Co3Pt2Pd5 (P4/mmm)

Co3Pt2Pd5 was modelled from Fe3Pt2Ni5 (P4/mmm; itself made from NiFe by substitution) by replacing Ni by Pd, then replacing Fe by Co.

VASP relaxed the cell in PBEsol, with PBE PAW potentials (Co, Pd, Pt), a 500 eV cutoff, Gaussian smearing of 0.1 eV. That geometry also served for the hybrid HSE06 (VASP). A copy was also relaxed with the machine-learned potential PET-OMat-S.

Computing times, on virtual CPUs of a shared Intel Xeon server
Method | k-points | One run
PBEsol (VASP) | 12×12×2 | not given
r2SCAN (Quantum ESPRESSO) | 12×12×2 | 72 min on 16 CPUs
HSE06 (VASP) | 12×12×2 | not given
PET-OMat-S | n/a | under 1 s on 1 CPU
PBEsol+DMFT (w2dynamics) | 14×14×2 | not given
One run is the wall time to compute the 10-atom cell from scratch, at fixed geometry with those k-points, plus any analysis of its bands, orbitals and charges, which differs between methods. HSE06 (VASP) takes its exact exchange from every second k-point along each axis. DMFT's k-points and times are for primitive cells, which can have fewer atoms, and one run covers its bands and all the iterations of its loop.

HSE06 tends to make a metal's bands too wide and its moments too large, so a GGA is often nearer to measurement. The density of states is a broadened average over interpolated bands, and can be 20% or more from the value at the Fermi level itself. The spins were started parallel, and another order may lie lower.

Property | PBEsol | HSE06 | PET-OMat-S
Spin moment per atom (μB) | 0.79 | 0.86 | n/a
Volume per atom (Å³) | 13.54 | n/a | 14.14
Bulk modulus (GPa) | n/a | n/a | 164
Density of states at E_F (states/eV per atom) | 1.06 | 0.34 | n/a

It has no band gap in PBEsol, and the states at the Fermi level are mainly Co d and Pd d. It has none in HSE06 either. The force field EAM disagrees on the bulk modulus, giving 226 GPa. Dynamical mean-field theory (PBEsol+DMFT in w2dynamics; U = 7.3 eV and J = 0.88 eV on Co d; U = 5.1 eV and J = 0.7 eV on Pd d) describes the paramagnet at 600 K. Such results depend on U and J. The paramagnet is a bad metal, in which d electrons of Co scatter too strongly to form quasiparticles, so it has no mass enhancement. It has unscreened d moments of up to 1.8 μB.

At 0 K, PET-OMat-S finds no imaginary vibration at the zone centre.

The crystal is tetragonal (P4/mmm). Its primitive cell in JSON:
{"lattice_angstrom": [[2.6827, 0.0, 0.0], [0.0, 2.6827, 0.0], [0.0, 0.0, 18.8092]], "species": ["Co", "Co", "Co", "Pd", "Pd", "Pd", "Pd", "Pd", "Pt", "Pt"], "fractional": [[0.0, 0.0, 0.0], [0.0, 0.0, 0.4039], [0.0, 0.0, 0.5961], [0.5, 0.5, 0.9067], [0.5, 0.5, 0.0933], [0.5, 0.5, 0.3116], [0.5, 0.5, 0.5], [0.5, 0.5, 0.6884], [0.0, 0.0, 0.7975], [0.0, 0.0, 0.2025]]}